Relaxed structures from a DFT study of La on Ga's site in GaP (F-43m)

They can include metastable forms and reference structures, such as a clean host or a free molecule. Learned potentials proposed many of the starting structures, and made any amorphous part.

A periodic cell (Ga26LaP27, charge +1, net moment 1 μB), relaxed in DD-RSH-CAM:
54
Lattice="-8.178 0 8.178 0 8.178 8.178 -8.178 8.178 0" pbc="T T T"
Ga -5.478 2.841 2.701
Ga -2.82 0.195 2.815
Ga -8.215 5.378 2.896
P -4.096 4.157 4.081
P -6.837 6.869 4.077
P -9.532 9.63 4.127
Ga -5.359 0.195 5.359
Ga -5.475 5.494 5.444
Ga -8.183 2.667 5.539
Ga -2.71 2.847 5.466
Ga -10.888 5.468 5.468
Ga -8.197 8.215 5.46
P -6.823 4.118 6.807
P -9.538 6.841 6.817
P -4.113 6.863 6.805
P -12.225 9.631 6.824
P -6.829 9.577 6.818
P -9.506 12.395 6.849
Ga -13.46 5.38 8.142
Ga -10.819 2.669 8.174
Ga -5.5 2.732 8.172
Ga -2.879 5.422 8.179
Ga -8.182 5.47 8.175
Ga -10.894 8.215 8.16
Ga -5.475 8.209 8.182
Ga -8.187 10.945 8.169
La -8.055 15.525 8.304
P -9.549 4.117 9.534
P -6.824 6.838 9.532
P -12.277 6.869 9.521
P -15.032 9.556 9.495
P -9.537 9.577 9.528
P -4.141 9.62 9.524
P -6.863 12.391 9.493
P -12.334 12.221 9.558
P -10.01 14.7 9.995
Ga -8.181 2.729 10.852
Ga -10.909 5.495 10.882
Ga -5.468 5.481 10.888
Ga -8.173 8.209 10.882
Ga -13.642 8.259 10.891
Ga -10.914 10.904 10.905
P -9.549 6.864 12.246
P -6.831 9.618 12.218
P -14.976 12.221 12.198
P -12.254 9.541 12.28
P -12.263 15.01 12.27
P -9.563 12.176 12.366
Ga -8.174 5.423 13.477
Ga -13.63 10.905 13.619
Ga -10.869 8.236 13.667
P -14.539 14.704 14.528
P -12.17 12.177 14.971
P -9.435 9.435 15.104

A periodic cell (Ga26LaP27), relaxed in DD-RSH-CAM:
54
Lattice="-8.178 0 8.178 0 8.178 8.178 -8.178 8.178 0" pbc="T T T"
La -7.67 7.591 0.507
P -6.867 6.874 4.021
P -4.125 4.134 4.053
P -9.571 9.58 4.061
Ga -2.758 2.767 5.418
Ga -5.493 5.505 5.399
Ga -8.216 8.219 5.428
P -6.836 4.136 6.779
P -9.558 6.841 6.799
P -4.121 6.846 6.784
P -12.294 9.581 6.783
P -6.836 9.561 6.798
P -9.569 12.303 6.786
Ga -5.436 2.816 8.13
Ga -2.832 5.415 8.129
Ga -10.928 8.219 8.14
Ga -8.214 10.927 8.142
Ga -8.191 5.481 8.165
Ga -5.475 8.195 8.166
P -9.577 4.136 9.52
P -6.824 6.829 9.532
P -12.336 6.874 9.489
P -9.558 9.56 9.521
P -4.127 9.582 9.515
P -12.286 12.263 9.533
P -6.869 12.338 9.486
P -14.82 9.844 9.713
P -9.886 14.762 9.768
Ga -8.225 2.816 10.919
Ga -10.957 5.507 10.864
Ga -5.462 5.465 10.893
Ga -8.19 8.195 10.882
Ga -2.817 8.237 10.933
Ga -10.913 10.918 10.896
Ga -5.495 10.966 10.862
Ga -13.552 8.306 10.982
Ga -8.281 13.542 11.003
P -9.572 6.846 12.236
P -6.841 9.582 12.23
P -15 12.264 12.247
P -12.272 15.008 12.261
P -12.176 9.561 12.359
P -9.552 12.173 12.366
Ga -8.225 5.416 13.523
Ga -5.422 8.236 13.538
Ga -13.639 10.918 13.621
Ga -10.911 13.639 13.623
Ga -10.799 8.216 13.736
Ga -8.193 10.813 13.732
P -14.763 14.761 14.647
P -12.167 12.171 14.981
P -9.348 9.385 15.191
Ga -10.804 10.813 16.343
Ga -13.53 13.541 16.252

A periodic cell (Ga26LaP27, charge -1, net moment 1 μB), relaxed in DD-RSH-CAM:
54
Lattice="-8.178 0 8.178 0 8.178 8.178 -8.178 8.178 0" pbc="T T T"
Ga -5.386 5.418 0.046
Ga -2.736 2.715 0.097
Ga -5.401 2.716 2.771
Ga -8.124 5.442 2.761
Ga -10.884 8.15 2.823
P -4.043 4.114 4.122
P -6.777 6.848 4.091
P -9.502 9.564 4.123
Ga -8.066 2.751 5.396
Ga -10.844 5.38 5.505
Ga -5.396 5.5 5.468
Ga -13.52 8.147 5.467
Ga -8.143 8.186 5.474
Ga -10.849 10.941 5.492
P -6.764 4.122 6.811
P -9.507 6.816 6.834
P -6.774 9.547 6.844
P -12.215 9.562 6.841
P -4.01 6.862 6.853
P -9.478 12.304 6.866
La -0.635 8.116 7.513
Ga -8.147 5.449 8.192
Ga -10.864 8.184 8.202
Ga -5.41 8.191 8.22
Ga -13.655 10.877 8.191
Ga -8.122 10.915 8.221
Ga -10.897 13.598 8.266
P -15.162 9.516 9.35
P -9.527 4.117 9.572
P -12.245 6.844 9.566
P -6.779 6.814 9.561
P -9.497 9.547 9.572
P -4.048 9.517 9.621
P -12.283 12.229 9.551
P -6.76 12.272 9.587
P -9.597 14.907 9.719
Ga -13.768 8.224 10.748
Ga -10.87 5.49 10.941
Ga -8.124 8.188 10.936
Ga -16.325 10.875 10.86
Ga -10.861 10.927 10.927
Ga -13.594 13.632 10.928
P -12.407 9.58 12.11
P -14.965 12.225 12.239
P -9.486 6.849 12.329
P -6.728 9.512 12.303
P -9.459 12.28 12.264
P -12.204 14.94 12.321
Ga -11.071 8.232 13.43
Ga -16.248 13.594 13.626
Ga -13.591 10.923 13.661
P -10.098 10.159 14.395
P -14.788 14.89 14.937
P -12.24 12.253 15.07

A periodic cell (Ga26LaP27, charge -2), relaxed in DD-RSH-CAM:
54
Lattice="-8.178 0 8.178 0 8.178 8.178 -8.178 8.178 0" pbc="T T T"
Ga -5.285 5.283 0.062
Ga -2.458 2.373 0.153
Ga -8.182 5.573 2.659
Ga -5.468 2.711 2.83
Ga -10.929 8.155 2.787
P -4.072 4.116 4.143
P -6.804 6.872 4.072
P -9.525 9.568 4.091
Ga -8.078 2.843 5.291
Ga -5.417 5.537 5.471
Ga -13.536 8.083 5.534
Ga -8.169 8.208 5.463
Ga -10.861 10.928 5.487
Ga -10.866 5.346 5.553
P -6.778 4.138 6.808
P -9.515 6.822 6.841
P -4.027 6.899 6.849
P -6.795 9.548 6.855
P -12.218 9.552 6.855
P -9.497 12.283 6.877
Ga -8.168 5.454 8.218
Ga -10.87 8.175 8.229
Ga -13.631 10.91 8.203
Ga -5.431 8.208 8.254
Ga -8.137 10.91 8.25
Ga -10.886 13.645 8.254
P -15.164 9.564 9.334
P -9.545 4.115 9.571
P -12.256 6.825 9.582
P -6.777 6.798 9.576
P -9.505 9.536 9.611
P -12.248 12.254 9.562
P -6.79 12.282 9.62
P -9.58 15.077 9.559
P -4.138 9.555 9.675
Ga -13.799 8.238 10.717
Ga -8.143 2.733 10.863
Ga -10.871 5.462 10.941
Ga -8.141 8.16 10.966
Ga -10.863 10.916 10.98
Ga -13.588 13.621 10.952
P -12.45 9.561 12.099
P -9.473 12.397 12.189
P -9.476 6.78 12.341
P -14.944 12.217 12.284
P -12.198 14.923 12.35
P -6.756 9.46 12.366
Ga -11.054 8.2 13.353
Ga -13.553 10.921 13.708
Ga -16.219 13.58 13.69
P -10.145 10.224 14.078
P -14.761 14.822 15.067
P -12.083 12.077 15.162
La -8.748 8.333 15.502

A periodic cell (Ga26LaP27, charge -4), relaxed in DD-RSH-CAM:
54
Lattice="-8.178 0 8.178 0 8.178 8.178 -8.178 8.178 0" pbc="T T T"
Ga -5.534 8.219 2.706
Ga -5.456 2.687 2.785
P -6.856 6.806 4.04
P -4.08 4.08 4.136
P -9.567 9.516 4.094
Ga -7.893 3.161 4.962
Ga -5.512 5.427 5.458
Ga -13.471 7.999 5.499
Ga -8.212 8.128 5.454
Ga -10.891 10.884 5.507
Ga -5.459 10.86 5.538
Ga -2.873 8.316 5.832
P -9.526 6.712 6.841
P -6.78 4.038 6.857
P -4.253 6.714 6.895
P -12.231 9.494 6.889
P -6.87 9.481 6.874
P -9.538 12.272 6.877
Ga -2.513 10.498 8.147
Ga -10.865 8.104 8.247
Ga -5.361 13.464 8.233
Ga -8.202 5.355 8.258
Ga -5.527 8.113 8.289
Ga -13.589 10.874 8.315
Ga -8.195 10.887 8.258
Ga -10.909 13.672 8.267
P -9.53 15.368 9.156
P -15.1 9.525 9.499
P -9.627 4.051 9.606
P -12.277 6.789 9.609
P -4.155 9.524 9.595
P -6.824 12.267 9.601
P -6.837 6.711 9.652
P -9.519 9.49 9.652
P -12.157 12.197 9.662
Ga -8.186 14.012 10.478
Ga -10.896 16.289 10.842
Ga -16.343 10.906 10.913
Ga -10.839 5.51 11.017
Ga -8.186 8.105 11.031
Ga -13.561 13.565 10.989
Ga -10.777 10.819 11.212
P -9.355 12.622 11.848
P -12.367 9.442 12.319
P -14.991 12.226 12.329
P -12.08 14.839 12.325
P -6.726 9.433 12.365
P -9.571 6.897 12.496
Ga -10.722 13.252 13.708
Ga -16.281 13.636 13.708
P -9.983 10.729 13.86
P -12.207 12.08 15.148
P -14.817 14.877 15.072
La -8.448 8.919 15.2

A periodic cell (Ga26LaP27, charge -3, net moment 1 μB), relaxed in DD-RSH-CAM:
54
Lattice="-8.178 0 8.178 0 8.178 8.178 -8.178 8.178 0" pbc="T T T"
Ga -5.271 5.247 0.051
Ga -8.21 5.682 2.547
Ga -5.635 8.21 2.582
Ga -5.451 2.697 2.802
Ga -2.693 5.465 2.788
P -4.09 4.106 4.149
P -6.834 6.842 4.079
P -9.549 9.562 4.105
Ga -8.015 2.97 5.261
Ga -2.921 8.122 5.376
Ga -10.856 5.368 5.516
Ga -5.47 5.498 5.489
Ga -13.523 8.072 5.529
Ga -8.186 8.194 5.468
Ga -10.89 10.915 5.51
Ga -5.403 10.88 5.516
Ga -8.07 13.576 5.528
P -6.77 4.129 6.873
P -9.526 6.817 6.864
P -4.133 6.803 6.894
P -12.241 9.54 6.886
P -6.825 9.538 6.872
P -9.524 12.274 6.886
Ga -2.429 10.543 8.178
Ga -8.184 5.448 8.255
Ga -10.881 8.172 8.261
Ga -5.468 8.187 8.273
Ga -13.618 10.906 8.292
Ga -8.165 10.909 8.266
Ga -10.883 13.659 8.29
P -15.163 9.55 9.402
P -9.51 15.226 9.359
P -9.58 4.09 9.577
P -12.273 6.804 9.593
P -6.795 6.785 9.624
P -9.512 9.531 9.648
P -4.112 9.578 9.601
P -12.173 12.209 9.647
P -6.8 12.286 9.618
Ga -8.153 2.737 10.891
Ga -2.711 8.167 10.876
Ga -8.166 8.159 11.013
Ga -13.569 13.588 10.954
Ga -10.807 10.819 11.178
P -9.434 12.498 12.129
P -12.471 9.456 12.172
P -14.954 12.218 12.299
P -12.172 14.95 12.297
P -9.505 6.79 12.39
P -6.751 9.471 12.376
P -10.128 10.261 13.799
P -12.079 12.069 15.098
P -14.748 14.786 15.053
La -8.529 8.589 15.276
